Relaxed structures: HfTi7Al2N6

The amount of B in HfTi7Al2N6 was varied, by putting it in place of one N atom (site 1 of 6) in cells of 48 and 16 atoms. In each cell the atoms and the lattice relaxed.

HfTi7Al2N6 (P3m1), relaxed in optPBE-vdW (VASP):
{"group": "P3m1", "cell": {"a": 3.03, "c": 23.709}, "sites": [["Al", "1b", "1/3", "2/3", 0.2434], ["Al", "1c", "2/3", "1/3", 0.7509], ["Hf", "1a", 0, 0, 0.3441], ["N", "1a", 0, 0, 0.5044], ["N", "1a", 0, 0, 0.9973], ["N", "1b", "1/3", "2/3", 0.6087], ["N", "1b", "1/3", "2/3", 0.8932], ["N", "1c", "2/3", "1/3", 0.1016], ["N", "1c", "2/3", "1/3", 0.4016], ["Ti", "1a", 0, 0, 0.1496], ["Ti", "1a", 0, 0, 0.6565], ["Ti", "1a", 0, 0, 0.8451], ["Ti", "1b", "1/3", "2/3", 0.0504], ["Ti", "1b", "1/3", "2/3", 0.4513], ["Ti", "1c", "2/3", "1/3", 0.5575], ["Ti", "1c", "2/3", "1/3", 0.9444]]}

B substituting for N (site 1 of 6) in HfTi7Al2N6 (P3m1), 5.56% B, relaxed in r2SCAN (our DFT code):
{"group": "P31m", "cell": {"a": 5.227, "c": 23.621}, "sites": [["Al", "1a", 0, 0, 0.7506], ["Al", "2b", "1/3", "2/3", 0.7506], ["Al", "3c", 0, 0.6685, 0.2447], ["B", "1a", 0, 0, 0.1039], ["Hf", "3c", 0, 0.334, 0.3451], ["N", "1a", 0, 0, 0.4026], ["N", "2b", "1/3", "2/3", 0.101], ["N", "2b", "1/3", "2/3", 0.4026], ["N", "3c", 0, 0.3328, 0.9958], ["N", "3c", 0, 0.3334, 0.5046], ["N", "3c", 0, 0.6666, 0.6082], ["N", "3c", 0, 0.6669, 0.893], ["Ti", "1a", 0, 0, 0.5576], ["Ti", "1a", 0, 0, 0.9436], ["Ti", "2b", "1/3", "2/3", 0.5576], ["Ti", "2b", "1/3", "2/3", 0.9441], ["Ti", "3c", 0, 0.3334, 0.6561], ["Ti", "3c", 0, 0.3335, 0.8446], ["Ti", "3c", 0, 0.3467, 0.1501], ["Ti", "3c", 0, 0.6658, 0.4517], ["Ti", "3c", 0, 0.6679, 0.0494]]}

B substituting for N (site 1 of 6) in HfTi7Al2N6 (P3m1), 5.56% B, relaxed in PBEsol (our DFT code):
{"group": "P31m", "cell": {"a": 5.199, "c": 23.468}, "sites": [["Al", "1a", 0, 0, 0.7507], ["Al", "2b", "1/3", "2/3", 0.7507], ["Al", "3c", 0, 0.669, 0.2445], ["B", "1a", 0, 0, 0.1038], ["Hf", "3c", 0, 0.3341, 0.3456], ["N", "1a", 0, 0, 0.4025], ["N", "2b", "1/3", "2/3", 0.1009], ["N", "2b", "1/3", "2/3", 0.4025], ["N", "3c", 0, 0.3326, 0.9958], ["N", "3c", 0, 0.3333, 0.5047], ["N", "3c", 0, 0.6667, 0.6085], ["N", "3c", 0, 0.667, 0.8928], ["Ti", "1a", 0, 0, 0.5576], ["Ti", "1a", 0, 0, 0.9439], ["Ti", "2b", "1/3", "2/3", 0.5576], ["Ti", "2b", "1/3", "2/3", 0.9441], ["Ti", "3c", 0, 0.3334, 0.6558], ["Ti", "3c", 0, 0.3335, 0.8451], ["Ti", "3c", 0, 0.3473, 0.1497], ["Ti", "3c", 0, 0.6653, 0.0489], ["Ti", "3c", 0, 0.6657, 0.4519]]}

B substituting for N (site 1 of 6) in HfTi7Al2N6 (P3m1), 5.56% B, relaxed in optPBE-vdW (VASP):
{"group": "P31m", "cell": {"a": 5.268, "c": 23.716}, "sites": [["Al", "1a", 0, 0, 0.7507], ["Al", "2b", "1/3", "2/3", 0.7507], ["Al", "3c", 0, 0.6691, 0.2445], ["B", "1a", 0, 0, 0.1041], ["Hf", "3c", 0, 0.3341, 0.345], ["N", "1a", 0, 0, 0.4021], ["N", "2b", "1/3", "2/3", 0.1013], ["N", "2b", "1/3", "2/3", 0.4021], ["N", "3c", 0, 0.3325, 0.9958], ["N", "3c", 0, 0.3333, 0.5047], ["N", "3c", 0, 0.6667, 0.6087], ["N", "3c", 0, 0.6669, 0.8926], ["Ti", "1a", 0, 0, 0.5577], ["Ti", "1a", 0, 0, 0.9437], ["Ti", "2b", "1/3", "2/3", 0.5577], ["Ti", "2b", "1/3", "2/3", 0.944], ["Ti", "3c", 0, 0.3334, 0.6564], ["Ti", "3c", 0, 0.3335, 0.8445], ["Ti", "3c", 0, 0.3466, 0.1503], ["Ti", "3c", 0, 0.6658, 0.4517], ["Ti", "3c", 0, 0.6668, 0.0492]]}

B substituting for N (site 1 of 6) in HfTi7Al2N6 (P3m1), 5.56% B, relaxed in r2SCAN+rVV10 (our DFT code):
{"group": "P31m", "cell": {"a": 5.217, "c": 23.58}, "sites": [["Al", "1a", 0, 0, 0.7506], ["Al", "2b", "1/3", "2/3", 0.7506], ["Al", "3c", 0, 0.6686, 0.2447], ["B", "1a", 0, 0, 0.1039], ["Hf", "3c", 0, 0.334, 0.345], ["N", "1a", 0, 0, 0.4026], ["N", "2b", "1/3", "2/3", 0.101], ["N", "2b", "1/3", "2/3", 0.4026], ["N", "3c", 0, 0.3327, 0.9958], ["N", "3c", 0, 0.3334, 0.5046], ["N", "3c", 0, 0.6666, 0.6082], ["N", "3c", 0, 0.6669, 0.893], ["Ti", "1a", 0, 0, 0.5576], ["Ti", "1a", 0, 0, 0.9437], ["Ti", "2b", "1/3", "2/3", 0.5576], ["Ti", "2b", "1/3", "2/3", 0.9441], ["Ti", "3c", 0, 0.3334, 0.6562], ["Ti", "3c", 0, 0.3335, 0.8445], ["Ti", "3c", 0, 0.3466, 0.1503], ["Ti", "3c", 0, 0.6659, 0.4516], ["Ti", "3c", 0, 0.6675, 0.0494]]}

B substituting for N (site 1 of 6) in HfTi7Al2N6 (P3m1), 5.56% B, relaxed in HSE06 (our DFT code):
{"group": "P31m", "cell": {"a": 5.204, "c": 23.514}, "sites": [["Al", "1a", 0, 0, 0.7507], ["Al", "2b", "1/3", "2/3", 0.7506], ["Al", "3c", 0, 0.67, 0.2439], ["B", "1a", 0, 0, 0.1029], ["Hf", "3c", 0, 0.3332, 0.3453], ["N", "1a", 0, 0, 0.4035], ["N", "2b", "1/3", "2/3", 0.1005], ["N", "2b", "1/3", "2/3", 0.4034], ["N", "3c", 0, 0.3327, 0.9954], ["N", "3c", 0, 0.3335, 0.505], ["N", "3c", 0, 0.6666, 0.6085], ["N", "3c", 0, 0.6667, 0.893], ["Ti", "1a", 0, 0, 0.5579], ["Ti", "1a", 0, 0, 0.9429], ["Ti", "2b", "1/3", "2/3", 0.558], ["Ti", "2b", "1/3", "2/3", 0.944], ["Ti", "3c", 0, 0.3333, 0.6562], ["Ti", "3c", 0, 0.3337, 0.8448], ["Ti", "3c", 0, 0.3449, 0.1497], ["Ti", "3c", 0, 0.6667, 0.452], ["Ti", "3c", 0, 0.6694, 0.0492]]}

B substituting for N (site 1 of 6) in HfTi7Al2N6 (P3m1), 16.7% B, relaxed in r2SCAN (our DFT code):
16
Lattice="3.0357 0 0 -1.5178 2.629 0 0 0 23.7966" pbc="T T T"
Ti 0 1.753 1.049
B 1.518 0.876 2.409
Ti 0 0 3.636
Al 0 1.753 5.931
Hf 0 0 8.293
N 1.518 0.876 9.637
Ti 0 1.753 10.802
N 0 0 12.048
Ti 1.518 0.876 13.293
N 0 1.753 14.487
Ti 0 0 15.616
Al 1.518 0.876 17.838
Ti 0 0 20.055
N 0 1.753 21.181
Ti 1.518 0.876 22.393
N 0 0 23.604

B substituting for N (site 1 of 6) in HfTi7Al2N6 (P3m1), 16.7% B, relaxed in PBEsol (our DFT code):
16
Lattice="3.0176 0 0 -1.5088 2.6133 0 0 0 23.6511" pbc="T T T"
Ti 0 1.742 1.024
B 1.509 0.871 2.388
Ti 0 0 3.615
Al 0 1.742 5.891
Hf 0 0 8.254
N 1.509 0.871 9.577
Ti 0 1.742 10.74
N 0 0 11.977
Ti 1.509 0.871 13.211
N 0 1.742 14.404
Ti 0 0 15.513
Al 1.509 0.871 17.729
Ti 0 0 19.943
N 0 1.742 21.047
Ti 1.509 0.871 22.257
N 0 0 23.464

B substituting for N (site 1 of 6) in HfTi7Al2N6 (P3m1), 16.7% B, relaxed in optPBE-vdW (VASP):
16
Lattice="3.0597 0 0 -1.5299 2.6498 0 0 0 23.8782" pbc="T T T"
Ti 0 1.767 1.05
B 1.53 0.883 2.424
Ti 0 0 3.65
Al 0 1.767 5.943
Hf 0 0 8.315
N 1.53 0.883 9.654
Ti 0 1.767 10.837
N 0 0 12.088
Ti 1.53 0.883 13.34
N 0 1.767 14.548
Ti 0 0 15.677
Al 1.53 0.883 17.902
Ti 0 0 20.124
N 0 1.767 21.247
Ti 1.53 0.883 22.472
N 0 0 23.692

B substituting for N (site 1 of 6) in HfTi7Al2N6 (P3m1), 16.7% B, relaxed in r2SCAN+rVV10 (our DFT code):
16
Lattice="3.0296 0 0 -1.5148 2.6237 0 0 0 23.7577" pbc="T T T"
Ti 0 1.749 1.046
B 1.515 0.875 2.405
Ti 0 0 3.634
Al 0 1.749 5.922
Hf 0 0 8.279
N 1.515 0.875 9.622
Ti 0 1.749 10.784
N 0 0 12.028
Ti 1.515 0.875 13.271
N 0 1.749 14.462
Ti 0 0 15.591
Al 1.515 0.875 17.808
Ti 0 0 20.02
N 0 1.749 21.146
Ti 1.515 0.875 22.356
N 0 0 23.566
